Relaxed structures: KFeSe2

In KFeSe2, every Se atom was replaced by S or Te. Each began in the structure of KFeSe2, and the atoms and the lattice relaxed within its symmetry.

KFeS2 (C2/c), spin-polarized, relaxed in PBEsol (VASP):
{"group": "C2/c", "cell": {"a": 6.87, "b": 11.099, "c": 5.168, "beta": 112.2}, "sites": [["Fe", "4e", 0, 0.0012, 0.75], ["K", "4e", 0, 0.3584, 0.25], ["S", "8f", 0.1954, 0.1104, 0.1003]]}

KFeTe2 (C2/c), spin-polarized, relaxed in PBEsol (VASP):
{"group": "C2/c", "cell": {"a": 7.461, "b": 12.328, "c": 5.814, "beta": 113.54}, "sites": [["Fe", "4e", 0, 0.0013, 0.75], ["K", "4e", 0, 0.3677, 0.25], ["Te", "8f", 0.2072, 0.1189, 0.1066]]}

KFeS2 (C2), held on the lattice of KFeSe2, spin-polarized, relaxed in PBEsol (VASP):
{"group": "C2", "cell": {"a": 7.115, "b": 11.519, "c": 5.422, "beta": 112.7}, "sites": [["Fe", "2a", 0, 0.9984, 0], ["Fe", "2b", 0, 0.0016, 0.5], ["K", "2a", 0, 0.3588, 0], ["K", "2b", 0, 0.6412, 0.5], ["S", "4c", 0.1888, 0.1055, 0.8484], ["S", "4c", 0.1888, 0.8945, 0.3489]]}
